Relaxed structures: AlB2N3

In AlB2N3, every Al atom was replaced by Sc, Ga or In. Each began in the structure of AlB2N3, and the atoms and the lattice relaxed within its symmetry.

AlB2N3 (R32), unstable to distortion according to a learned potential, relaxed in LDA (SIESTA):
{"group": "R32", "cell": {"a": 4.662, "c": 18.581}, "sites": [["Al", "6c", 0, 0, 0.1899], ["B", "3a", 0, 0, 0], ["B", "3b", 0, 0, 0.5], ["B", "6c", 0, 0, 0.3359], ["N", "9d", 0, 0.6662, 0], ["N", "9e", 0, 0.2982, 0.5]]}

ScB2N3 (R32), unstable to distortion according to a learned potential, relaxed in rVV10 (our DFT code):
{"group": "R32", "cell": {"a": 4.597, "c": 22.935}, "sites": [["B", "3a", 0, 0, 0], ["B", "3b", 0, 0, 0.5], ["B", "6c", 0, 0, 0.335], ["N", "9d", 0, 0.6667, 0], ["N", "9e", 0, 0.307, 0.5], ["Sc", "6c", 0, 0, 0.2147]]}

GaB2N3 (R32), unstable to distortion according to a learned potential, relaxed in rVV10 (our DFT code):
{"group": "R32", "cell": {"a": 4.749, "c": 20.546}, "sites": [["B", "3a", 0, 0, 0], ["B", "3b", 0, 0, 0.5], ["B", "6c", 0, 0, 0.3342], ["Ga", "6c", 0, 0, 0.191], ["N", "9d", 0, 0.6667, 0], ["N", "9e", 0, 0.2912, 0.5]]}

GaB2N3 (R32), held on the lattice of AlB2N3, relaxed in rVV10 (our DFT code):
{"group": "R32", "cell": {"a": 4.714, "c": 20.457}, "sites": [["B", "3a", 0, 0, 0], ["B", "3b", 0, 0, 0.5], ["B", "6c", 0, 0, 0.3343], ["Ga", "6c", 0, 0, 0.1933], ["N", "9d", 0, 0.6668, 0], ["N", "9e", 0, 0.2925, 0.5]]}
